Relaxed structures: Zn4GeSiO8

In Zn4GeSiO8, every Zn atom was replaced by Mg, Cu or Cd. Each began in the structure of Zn4GeSiO8, and the atoms and the lattice relaxed within its symmetry.

Mg4GeSiO8 (I-4), relaxed in PBEsol:
{"group": "I-4", "cell": {"a": 7.031, "c": 6.579}, "sites": [["Ge", "2b", 0, 0, 0.5], ["Mg", "8g", 0.1721, 0.2497, 0.1193], ["O", "8g", 0.0047, 0.3012, 0.8831], ["O", "8g", 0.007, 0.2118, 0.3575], ["Si", "2d", 0, 0.5, 0.75]]}

Cu4GeSiO8 (I-4), spin-polarized, relaxed in PBEsol:
{"group": "I-4", "cell": {"a": 6.995, "c": 6.577}, "sites": [["Cu", "8g", 0.1383, 0.2462, 0.1159], ["Ge", "2b", 0, 0, 0.5], ["O", "8g", 0.0261, 0.7926, 0.3484], ["O", "8g", 0.0267, 0.6932, 0.8897], ["Si", "2d", 0, 0.5, 0.75]]}

Cd4GeSiO8 (I-4), relaxed in PBEsol:
{"group": "I-4", "cell": {"a": 7.584, "c": 6.804}, "sites": [["Cd", "8g", 0.1952, 0.249, 0.1154], ["Ge", "2b", 0, 0, 0.5], ["O", "8g", 0.0138, 0.3143, 0.8757], ["O", "8g", 0.0197, 0.1996, 0.3671], ["Si", "2d", 0, 0.5, 0.75]]}

Cd4GeSiO8 (I-4), held on the lattice of Zn4GeSiO8, relaxed in PBEsol:
{"group": "I-4", "cell": {"a": 7.072, "c": 6.534}, "sites": [["Cd", "8g", 0.1883, 0.2466, 0.1198], ["Ge", "2b", 0, 0, 0.5], ["O", "8g", 0.0354, 0.2922, 0.8525], ["O", "8g", 0.0379, 0.2241, 0.3935], ["Si", "2d", 0, 0.5, 0.75]]}
